Crystal record: Pr2CdTiO6 (Fm-3m)

This crystal was modelled from La2CoTiO6 (Fm-3m) by replacing La by Pr, then replacing Co by Cd.

We optimised the atoms and lattice with plane-wave PBEsol in our DFT code, keeping the symmetry. We then ran PBEsol+U (VASP; U = 4.2 eV on Ti d, U = 4.5 eV on Mn d, U = 5 eV on Co d, U = 6.4 eV on Ni d, U = 7.5 eV on Zn d, U = 6 eV on Pr f) on the result. For comparison we relaxed it with the machine-learned potential PET-OMat-S.

Computing times, on virtual CPUs of a shared Intel Xeon (Granite Rapids) server
Method | k-points | One run
PBEsol (our DFT code) | 7×7×7 | 1.7 min on 1 CPU
PBEsol+U (VASP) | 7×7×7 | not given
r2SCAN (our DFT code) | 7×7×7 | 3 min on 1 CPU
HSE06 (our DFT code) | 4×4×4 | 1.8 min on 4 CPUs
PET-OMat-S | n/a | under 1 s on 1 CPU
One run is the wall time to compute the 10-atom cell from scratch, at fixed geometry with those k-points, plus any analysis of its bands, orbitals and charges, which differs between methods.

A machine-learned potential finds that this structure, once disturbed, distorts and gains at least 277 meV per atom. The density of states is a broadened average over interpolated bands, and can be 20% or more from the value at the Fermi level itself. PBEsol: Without U the 4f levels lie too near the Fermi level. PBEsol+U: An open 4f shell can settle in one of several states. The spins were started parallel, and another order may lie lower.

The crystal is cubic (Fm-3m). Its primitive cell in extended XYZ format, in Å:
10
Lattice="0 4.0121 4.0121 4.0121 0 4.0121 4.0121 4.0121 0" pbc="T T T"
O 4.012 1.895 4.012
O 6.129 4.012 4.012
O 4.012 6.129 4.012
O 1.895 4.012 4.012
O 4.012 4.012 6.129
O 4.012 4.012 1.895
Ti 0 0 0
Cd 4.012 4.012 4.012
Pr 6.018 6.018 6.018
Pr 2.006 2.006 2.006

Property | PBEsol | PBEsol+U | PET-OMat-S
Formation energy (eV/atom) | −2.539 | n/a | n/a
Spin moment per atom (μB) | 0.40 | 0.40 | n/a
Volume per atom (Å³) | 12.92 | n/a | 13.59
Density of states at E_F (states/eV per atom) | 2.69 | 2.39 | n/a

It has no band gap in PBEsol, and the states at the Fermi level are mainly Pr f.

At 0 K, PET-OMat-S finds it unstable, with imaginary vibration at the zone centre (down to 296i cm⁻¹).